Trigonal TaBTe from first principles

This crystal was built from TaBSe (R-3m) by replacing Se by Te.

r2SCAN+D3(BJ): meta-GGA DFT (our DFT code), gave the structure
HSE06+D3(BJ): hybrid DFT (our DFT code), relaxed for itself
rVV10: plane-wave DFT (our DFT code), relaxed for itself
RPA@r2SCAN: random-phase approximation (VASP), at the r2SCAN+D3(BJ) geometry

Computing times, on virtual CPUs of a shared AMD EPYC server
Method | k-points | One run
r2SCAN+D3(BJ) (our DFT code) | 13×13×13 | 88 s on 1 CPU
rVV10 (our DFT code) | 13×13×13 | 59 s on 1 CPU
r2SCAN (VASP) | 13×13×13 | not given
HSEsol (our DFT code) | 11×11×11 | 38 s on 16 CPUs
HSE06+D3(BJ) (our DFT code) | 11×11×11 | 46 s on 12 CPUs
RPA@r2SCAN (VASP) | n/a | not given
One run is the wall time to compute the 6-atom cell from scratch, at fixed geometry with those k-points, plus any analysis of its bands, orbitals and charges, which differs between methods. The RPA's time for a cell covers about twenty starts of its program, on the primitive cell and several k-meshes, which count as one run.

The RPA's numerical error is about 5 meV per atom in a crystal with a clear gap and 15 in one without, or at times three times that, so it doesn't resolve smaller differences. HSE06+D3(BJ) (our DFT code): In tests on layered crystals, this functional made a layer's own lattice about 1% too small, and put the layers about 3% too close. HSE06+D3(BJ) tends to make a metal's bands too wide and its moments too large, so a GGA is often nearer to measurement. The density of states is a broadened average over interpolated bands, and can be 20% or more from the value at the Fermi level itself.

{"space_group": "R-3m (No. 166, hexagonal axes)", "abc_angstrom": [3.313, 3.313, 31.626], "angles": [90, 90, 120], "sites": [["B", "6c", 0, 0, 0.3338], ["Te", "6c", 0, 0, 0.2218], ["Ta", "6c", 0, 0, 0.0472]]}

Property | r2SCAN+D3(BJ) | HSE06+D3(BJ) | rVV10 | RPA@r2SCAN
Formation energy (eV/atom) | −0.549 | −0.658 | −0.388 | −0.539
Volume per atom (Å³) | 16.70 | 15.56 | 17.36 | n/a
Bulk modulus (GPa) | n/a | 114 | 74 | n/a
Density of states at E_F (states/eV per atom) | 0.15 | 0.16 | 0.17 | n/a
Shear modulus (GPa) | n/a | 101 | 49 | n/a
Highest phonon at Γ (cm⁻¹) | 588 | 649 | 556 | n/a

It has no band gap in r2SCAN+D3(BJ), and the states at the Fermi level are mainly Ta d and Te p. It has none in HSEsol or HSE06+D3(BJ) either.

At 0 K, r2SCAN+D3(BJ) finds no imaginary vibration at the zone centre.